Cubic W4GeC3 from first principles

This crystal was derived from SiC (F-43m) by replacing 25% of the C by Ge in an ordered pattern, then replacing Si by W.

PBEsol: plane-wave DFT (VASP), gave the structure
MACE-MPA-0: machine-learned potential, relaxed for itself
r2SCAN: meta-GGA DFT (GPAW), at the PBEsol geometry

Computing times, on virtual CPUs of a shared server
Method | k-points | One run
PBEsol (VASP) | 8×8×8 | not given
r2SCAN (GPAW) | 8×8×8 | 1.9 min on 6 CPUs
MACE-MPA-0 | n/a | under 1 s on 1 CPU
One run is the wall time to compute the 8-atom cell from scratch, at fixed geometry with those k-points, plus any analysis of its bands, orbitals and charges, which differs between methods.

A machine-learned potential finds that this structure, once disturbed, distorts and gains at least 18 meV per atom. The density of states is a broadened average over interpolated bands, and can be 20% or more from the value at the Fermi level itself. The formation energy's elemental references include diamond-cubic C.

Property | Method and value
Formation energy (eV/atom) | PBEsol gives 0.555, MACE-MPA-0 gives 0.648
Volume per atom (Å³) | PBEsol gives 15.02, MACE-MPA-0 gives 15.49
Bulk modulus (GPa) | MACE-MPA-0 gives 107
Density of states at E_F (states/eV per atom) | PBEsol gives 0.47, r2SCAN gives 0.40

It has no band gap in PBEsol, and the states at the Fermi level are mainly W d.

At 0 K, MACE-MPA-0 finds it unstable, with imaginary vibration in a supercell of 64 atoms (down to 38i cm⁻¹). In PBEsol it is unstable against its elements.

The crystal is cubic (P-43m). Its primitive cell in fractional coordinates:
a, b, c = 4.935, 4.935, 4.935 Å; α, β, γ = 90°, 90°, 90°
Ge 0 0 0
C 0.5 0.5 0
C 0.5 0 0.5
C 0 0.5 0.5
W 0.6976 0.6976 0.6976
W 0.3024 0.3024 0.6976
W 0.3024 0.6976 0.3024
W 0.6976 0.3024 0.3024